Relaxed structures: Fe2O3

Films of Fe2O3 with (0001) faces were cut to different thicknesses. Each has the bulk's composition, and bare surfaces. The in-plane lattice was held at the bulk's, and all atoms relaxed.

Fe2O3 (R-3c), spin-polarized, relaxed in PBE (GPAW):
{"group": "R-3c", "cell": {"a": 4.8, "c": 13.374}, "sites": [["Fe", "12c", 0, 0, 0.1545], ["O", "18e", 0, 0.3129, 0.25]]}

The (0001) surface of Fe2O3 (R-3c), 8.9 Å film, spin-polarized, relaxed in PBE (GPAW):
20
Lattice="4.7988 0 0 -2.3994 4.1559 0 0 0 21.5555" pbc="T T F"
Fe 0 2.771 6.828
O 3.275 0.166 7.24
O 0.906 1.237 7.24
O 3.017 2.753 7.24
Fe 0 0 8.324
Fe 2.399 1.385 8.413
O 1.535 0.04 9.505
O 3.997 1.309 9.505
O 1.667 2.807 9.505
Fe 0 2.771 10.559
Fe 0 0 10.997
O 0.802 1.462 12.05
O -1.535 2.731 12.05
O 0.733 4.119 12.05
Fe 2.399 1.385 13.142
Fe 0 2.771 13.231
O 1.781 0.018 14.316
O 3.893 1.534 14.316
O 1.524 2.604 14.316
Fe 0 0 14.727
